Relaxed structures: TeO2

In TeO2, every Te atom was replaced by S or Se. Each began in the structure of TeO2, and the atoms and the lattice relaxed within its symmetry.

SO2 (Ama2), unstable to distortion according to a learned potential, relaxed in PBEsol (VASP) (doubtful):
{"group": "Ama2", "cell": {"a": 4.818, "b": 7.767, "c": 4.653}, "sites": [["O", "4a", 0, 0, 0.2124], ["O", "4b", 0.25, 0.2284, 0.7153], ["S", "4b", 0.25, 0.3863, 0.5494]]}

SO2 (Ama2), unstable to distortion according to a learned potential, relaxed in r2SCAN (VASP) (doubtful: it relaxed to a cell whose proportions differ from the given one's by over 8%):
{"group": "Ama2", "cell": {"a": 4.809, "b": 8.112, "c": 4.226}, "sites": [["O", "4a", 0, 0, 0.2202], ["O", "4b", 0.25, 0.2412, 0.7164], ["S", "4b", 0.25, 0.3929, 0.5404]]}

SeO2 (Ama2), relaxed in PBEsol (VASP):
{"group": "Ama2", "cell": {"a": 5.105, "b": 7.336, "c": 4.759}, "sites": [["O", "4a", 0, 0, 0.1995], ["O", "4b", 0.25, 0.1969, 0.7537], ["Se", "4b", 0.25, 0.3644, 0.5239]]}
